Relaxed structures: SnS2

In SnS2, every S atom was replaced by O, Se or Te. Each began in the structure of SnS2, and the atoms and the lattice relaxed within its symmetry.

SnS2 (I-42d), relaxed in PBE+D3 (CP2K):
{"group": "I-42d", "cell": {"a": 5.584, "c": 10.507}, "sites": [["S", "8d", 0.2306, 0.25, 0.625], ["Sn", "4a", 0, 0, 0]]}

SnO2 (I-42d), relaxed in PBE+D3 (CP2K):
{"group": "I-42d", "cell": {"a": 5.777, "c": 7.886}, "sites": [["O", "8d", 0.1579, 0.25, 0.125], ["Sn", "4a", 0, 0, 0]]}

SnSe2 (I-42d), relaxed in PBEsol (VASP):
{"group": "I-42d", "cell": {"a": 5.786, "c": 10.801}, "sites": [["Se", "8d", 0.2212, 0.25, 0.625], ["Sn", "4a", 0, 0, 0]]}

SnSe2 (I-42d), relaxed in PBE+D3 (CP2K):
{"group": "I-42d", "cell": {"a": 5.866, "c": 10.919}, "sites": [["Se", "8d", 0.2236, 0.25, 0.625], ["Sn", "4a", 0, 0, 0]]}

SnTe2 (I-42d), relaxed in PBEsol (VASP):
{"group": "I-42d", "cell": {"a": 6.021, "c": 11.884}, "sites": [["Sn", "4a", 0, 0, 0], ["Te", "8d", 0.2005, 0.25, 0.625]]}

SnTe2 (I-42d), relaxed in PBE+D3 (CP2K):
{"group": "I-42d", "cell": {"a": 6.162, "c": 11.976}, "sites": [["Sn", "4a", 0, 0, 0], ["Te", "8d", 0.2074, 0.25, 0.625]]}

SnSe2 (I-42d), held on the lattice of SnS2, relaxed in PBEsol (VASP):
{"group": "I-42d", "cell": {"a": 5.742, "c": 10.015}, "sites": [["Se", "8d", 0.2085, 0.25, 0.625], ["Sn", "4a", 0, 0, 0]]}

SnSe2 (I-42d), held on the lattice of SnS2, relaxed in PBE+D3 (CP2K):
{"group": "I-42d", "cell": {"a": 5.584, "c": 10.508}, "sites": [["Se", "8d", 0.1987, 0.25, 0.625], ["Sn", "4a", 0, 0, 0]]}
